PbGe2Si3N8 (Pm)

This crystal was derived from SnGe2Si3N8 (Pm; itself made from Si3N4 by substitution) by replacing Sn by Pb.

Method
Structure relaxed by PBEsol in our DFT code. Also run on that structure: the hybrid r2SCAN0 (our DFT code) and r2SCAN+rVV10 (VASP). Relaxed separately: the machine-learned potential MACE-MPA-0.

Spin-orbit coupling is left out of the properties listed below, though the crystal holds Pb.

Structure
The crystal is monoclinic (Pm). Its primitive cell in extended XYZ format, in Å:
14
Lattice="8.1858 0 -0.1239 0 3.0552 0 -4.1993 0 6.7449" pbc="T T T"
N 0.091 0 4.304
N 4.231 1.528 2.252
N 5.149 0 4.681
N -1.112 1.528 6.45
N 2.496 1.528 4.603
N 0.814 0 1.542
N -1.337 1.528 2.337
N 5.657 0 0.107
Si -0.478 0 2.667
Si 1.654 0 5.092
Si 5.504 1.528 1.055
Ge -1.321 0 5.503
Ge 4.344 1.528 4.085
Pb 2.214 1.528 1.667

Si has 4 N at 1.71 to 1.81 Å; Ge has 4 N at 1.81 to 1.92 Å; Pb has 4 N at 2.08 to 2.15 Å.

Properties
Band gap (eV): PBEsol gives 1.31, r2SCAN0 gives 3.53, r2SCAN+rVV10 gives 1.64
Formation energy (eV/atom): PBEsol gives −0.365, MACE-MPA-0 gives −0.337
Volume per atom (Å³): PBEsol gives 11.94, MACE-MPA-0 gives 12.25
Mean static permittivity: PBEsol gives 13.7
Bulk modulus (GPa): PBEsol gives 141, MACE-MPA-0 gives 131
Harmonic-mean electron mass (m_e): PBEsol gives 0.425

In PBEsol the valence edge is mainly N p; the conduction edge is mainly N p and Pb s.

Stability
At 0 K, PBEsol finds no imaginary vibration at the zone centre.

Computing times, on virtual CPUs of a shared Intel Xeon (Granite Rapids) server
Method | k-points | One run
PBEsol (our DFT code) | 4×9×4 | 2.7 min on 1 CPU
r2SCAN+rVV10 (VASP) | 4×9×4 | not given
r2SCAN0 (our DFT code) | 2×5×2 | 2.6 min on 4 CPUs
MACE-MPA-0 | n/a | under 1 s on 1 CPU
One run is the wall time to compute the 14-atom cell from scratch, at fixed geometry with those k-points, plus any analysis of its bands, orbitals and charges, which differs between methods.